GeZnSnO4 (Pmma)

This crystal was modelled from CdZnSnO4 (Pmc21; itself made from Cd2SnO4 by substitution) by replacing Cd by Ge.

The geometry is from PBE (VASP, 520 eV cutoff) under symmetry constraints. Single-point runs followed with the hybrid HSE06 (VASP) and r2SCAN (VASP). Values from the machine-learned potential MACE-MPA-0 follow a separate relaxation.

Computing times, on virtual CPUs of a shared server
Method | k-points | One run
PBE (VASP) | 8×3×4 | 4.3 min on 2 CPUs
r2SCAN (VASP) | 8×3×4 | 15 min on 6 CPUs
HSE06 (VASP) | 4×2×2 | 8.9 min on 8 CPUs
MACE-MPA-0 | n/a | under 1 s on 1 CPU
One run is the wall time to compute the 14-atom cell from scratch, at fixed geometry with those k-points, plus any analysis of its bands, orbitals and charges, which differs between methods.

A machine-learned potential finds that this structure, once disturbed, distorts and gains at least 74 meV per atom.

Band gap (eV): PBE gives 0.00, HSE06 gives 0.91, r2SCAN gives 0.27
Formation energy (eV/atom): PBE gives −1.292, MACE-MPA-0 gives −1.449
Volume per atom (Å³): PBE gives 13.47, MACE-MPA-0 gives 13.50
Bulk modulus (GPa): MACE-MPA-0 gives 131

It has no band gap in PBE.

At 0 K, MACE-MPA-0 finds it unstable, with imaginary vibration at the zone centre (down to 201i cm⁻¹).

The crystal is orthorhombic (Pmma). Its primitive cell in POSCAR format:
GeZnSnO4
1.0
3.3091 0 0
0 9.0921 0
0 0 6.2675
O Zn Ge Sn
8 2 2 2
Direct
0 0.9939 0.4643
0 0.4486 0.4643
0 0.0061 0.9643
0 0.5514 0.9643
0.5 0.7632 0.7421
0.5 0.7632 0.1864
0.5 0.2368 0.6864
0.5 0.2368 0.2421
0.5 0.8815 0.4643
0.5 0.1185 0.9643
0.5 0.5 0.7143
0.5 0.5 0.2143
0 0.2136 0.4643
0 0.7864 0.9643

Zn has 4 O at 1.94 to 2.05 Å; Sn has 6 O at 2.00 to 2.17 Å; Ge has 6 O at 2.33 to 2.40 Å.